Relaxed structures: Mg3ScNi4

One point defect at a time was put into Mg3ScNi4: Mg vacancy (next to 5 Mg, 8 Ni and 1 Sc); Sc vacancy; Ni vacancy (next to 8 Mg and 6 Ni). The perfect cell has 32 atoms. Its lattice was held, and the atoms relaxed.

Mg3ScNi4 (P4/mmm), relaxed in PBEsol:
{"group": "P4/mmm", "cell": {"a": 3.085, "c": 11.829}, "sites": [["Mg", "1b", 0, 0, 0.5], ["Mg", "2g", 0, 0, 0.2546], ["Ni", "2h", 0.5, 0.5, 0.1259], ["Ni", "2h", 0.5, 0.5, 0.3766], ["Sc", "1a", 0, 0, 0]]}

A neutral Mg vacancy (next to 5 Mg, 8 Ni and 1 Sc) in Mg3ScNi4 (P4/mmm), 32-atom cell, relaxed in r2SCAN:
{"group": "I4mm", "cell": {"a": 6.198, "c": 23.697}, "sites": [["Mg", "2a", 0, 0, 0.25], ["Mg", "2a", 0, 0, 0.3739], ["Mg", "2a", 0, 0, 0.6293], ["Mg", "2a", 0, 0, 0.7465], ["Mg", "2a", 0, 0, 0.8735], ["Mg", "4b", 0, 0.5, 0.1264], ["Mg", "4b", 0, 0.5, 0.2477], ["Mg", "4b", 0, 0.5, 0.3726], ["Ni", "8c", 0.23, 0.23, 0.1817], ["Ni", "8c", 0.2461, 0.2461, 0.0671], ["Ni", "8c", 0.2487, 0.2487, 0.9386], ["Ni", "8c", 0.249, 0.249, 0.8112], ["Sc", "2a", 0, 0, 0.0061], ["Sc", "2a", 0, 0, 0.5039], ["Sc", "4b", 0, 0.5, 0.0012]]}

A neutral Mg vacancy (next to 5 Mg, 8 Ni and 1 Sc) in Mg3ScNi4 (P4/mmm), 32-atom cell, relaxed in PBEsol:
{"group": "I4mm", "cell": {"a": 6.171, "c": 23.657}, "sites": [["Mg", "2a", 0, 0, 0.2525], ["Mg", "2a", 0, 0, 0.3748], ["Mg", "2a", 0, 0, 0.6296], ["Mg", "2a", 0, 0, 0.7459], ["Mg", "2a", 0, 0, 0.8746], ["Mg", "4b", 0, 0.5, 0.1257], ["Mg", "4b", 0, 0.5, 0.247], ["Mg", "4b", 0, 0.5, 0.3731], ["Ni", "8c", 0.2188, 0.2188, 0.1794], ["Ni", "8c", 0.2444, 0.2444, 0.0667], ["Ni", "8c", 0.2466, 0.2466, 0.8118], ["Ni", "8c", 0.2492, 0.2492, 0.9398], ["Sc", "2a", 0, 0, 0.006], ["Sc", "2a", 0, 0, 0.5046], ["Sc", "4b", 0, 0.5, 0.0014]]}

A neutral Sc vacancy in Mg3ScNi4 (P4/mmm), 32-atom cell, relaxed in r2SCAN:
{"group": "I4/mmm", "cell": {"a": 6.198, "c": 23.697}, "sites": [["Mg", "4d", 0, 0.5, 0.25], ["Mg", "4e", 0, 0, 0.1231], ["Mg", "4e", 0, 0, 0.2502], ["Mg", "4e", 0, 0, 0.3748], ["Mg", "8g", 0, 0.5, 0.1266], ["Ni", "16m", 0.2473, 0.2473, 0.0614], ["Ni", "16m", 0.2484, 0.2484, 0.1874], ["Sc", "2b", 0, 0, 0.5], ["Sc", "4c", 0, 0.5, 0]]}

A neutral Sc vacancy in Mg3ScNi4 (P4/mmm), 32-atom cell, relaxed in PBEsol:
{"group": "I4/mmm", "cell": {"a": 6.171, "c": 23.657}, "sites": [["Mg", "4d", 0, 0.5, 0.25], ["Mg", "4e", 0, 0, 0.1235], ["Mg", "4e", 0, 0, 0.2503], ["Mg", "4e", 0, 0, 0.3758], ["Mg", "8g", 0, 0.5, 0.1261], ["Ni", "16m", 0.2444, 0.2444, 0.0598], ["Ni", "16m", 0.2488, 0.2488, 0.1872], ["Sc", "2b", 0, 0, 0.5], ["Sc", "4c", 0, 0.5, 0]]}

A neutral Ni vacancy (next to 8 Mg and 6 Ni) in Mg3ScNi4 (P4/mmm), 32-atom cell, relaxed in r2SCAN:
{"group": "I4mm", "cell": {"a": 6.198, "c": 23.697}, "sites": [["Mg", "8c", 0.2476, 0.2476, 0.3775], ["Mg", "8c", 0.2478, 0.2478, 0.5001], ["Mg", "8c", 0.248, 0.248, 0.1225], ["Ni", "2a", 0, 0, 0.061], ["Ni", "2a", 0, 0, 0.1861], ["Ni", "2a", 0, 0, 0.3096], ["Ni", "2a", 0, 0, 0.5664], ["Ni", "2a", 0, 0, 0.686], ["Ni", "2a", 0, 0, 0.814], ["Ni", "2a", 0, 0, 0.9383], ["Ni", "4b", 0, 0.5, 0.0602], ["Ni", "4b", 0, 0.5, 0.1865], ["Ni", "4b", 0, 0.5, 0.3149], ["Ni", "4b", 0, 0.5, 0.4384], ["Sc", "8c", 0.2496, 0.2496, 0.7501]]}

A neutral Ni vacancy (next to 8 Mg and 6 Ni) in Mg3ScNi4 (P4/mmm), 32-atom cell, relaxed in PBEsol:
{"group": "I4mm", "cell": {"a": 6.171, "c": 23.657}, "sites": [["Mg", "8c", 0.2467, 0.2467, 0.4999], ["Mg", "8c", 0.2469, 0.2469, 0.3774], ["Mg", "8c", 0.2472, 0.2472, 0.1227], ["Ni", "2a", 0, 0, 0.0604], ["Ni", "2a", 0, 0, 0.1873], ["Ni", "2a", 0, 0, 0.3087], ["Ni", "2a", 0, 0, 0.5672], ["Ni", "2a", 0, 0, 0.6863], ["Ni", "2a", 0, 0, 0.8135], ["Ni", "2a", 0, 0, 0.9383], ["Ni", "4b", 0, 0.5, 0.0603], ["Ni", "4b", 0, 0.5, 0.1873], ["Ni", "4b", 0, 0.5, 0.3141], ["Ni", "4b", 0, 0.5, 0.4382], ["Sc", "8c", 0.2493, 0.2493, 0.7501]]}
